Relaxed structures: PdNi

Films of PdNi with (11-20) faces were cut to different thicknesses. Each has the bulk's composition, and bare surfaces. Indices refer to the conventional cell of the ordered crystal (R-3m). On the cubic axes of the simpler crystal in which Ni and Pd aren't told apart, (11-20) is of the type {110}. The in-plane lattice was held at the bulk's, and all atoms relaxed.

The (11-20) surface of PdNi (R-3m), 4.0 Å film, spin-polarized, relaxed in PBEsol (Quantum ESPRESSO):
6
Lattice="4.4454 -0.0006 0 -1.5854 4.3171 0 0 0 15.6524" pbc="T T F"
Pd 2.223 0 6.489
Ni -0.793 2.159 6.691
Ni 0 0 7.826
Pd 1.43 2.158 7.826
Ni -0.793 2.159 8.961
Pd 2.223 0 9.163

The (11-20) surface of PdNi (R-3m), 5.3 Å film, spin-polarized, relaxed in PBEsol (Quantum ESPRESSO):
8
Lattice="4.4454 -0.0006 0 -1.5854 4.3171 0 0 0 16.9785" pbc="T T F"
Pd 2.223 0 6.449
Ni -0.793 2.159 6.804
Ni 0 0 7.761
Pd 1.43 2.158 7.807
Pd 2.223 0 9.172
Ni -0.793 2.159 9.218
Ni 0 0 10.175
Pd 1.43 2.158 10.529

The (11-20) surface of PdNi (R-3m), 6.6 Å film, spin-polarized, relaxed in PBEsol (Quantum ESPRESSO):
10
Lattice="4.4454 -0.0006 0 -1.5854 4.3171 0 0 0 18.3047" pbc="T T F"
Pd 2.223 0 6.479
Ni -0.793 2.159 6.782
Ni 0 0 7.828
Pd 1.43 2.158 7.769
Pd 2.223 0 9.152
Ni -0.793 2.159 9.152
Ni 0 0 10.477
Pd 1.43 2.158 10.536
Ni -0.793 2.159 11.523
Pd 2.223 0 11.826

The (11-20) surface of PdNi (R-3m), 8.0 Å film, spin-polarized, relaxed in PBEsol (Quantum ESPRESSO):
12
Lattice="4.4454 -0.0006 0 -1.5854 4.3171 0 0 0 19.6309" pbc="T T F"
Pd 2.223 0 6.455
Ni -0.793 2.159 6.801
Ni 0 0 7.846
Pd 1.43 2.158 7.777
Pd 2.223 0 9.127
Ni -0.793 2.159 9.201
Ni 0 0 10.43
Pd 1.43 2.158 10.503
Ni -0.793 2.159 11.785
Pd 2.223 0 11.854
Ni 0 0 12.83
Pd 1.43 2.158 13.176
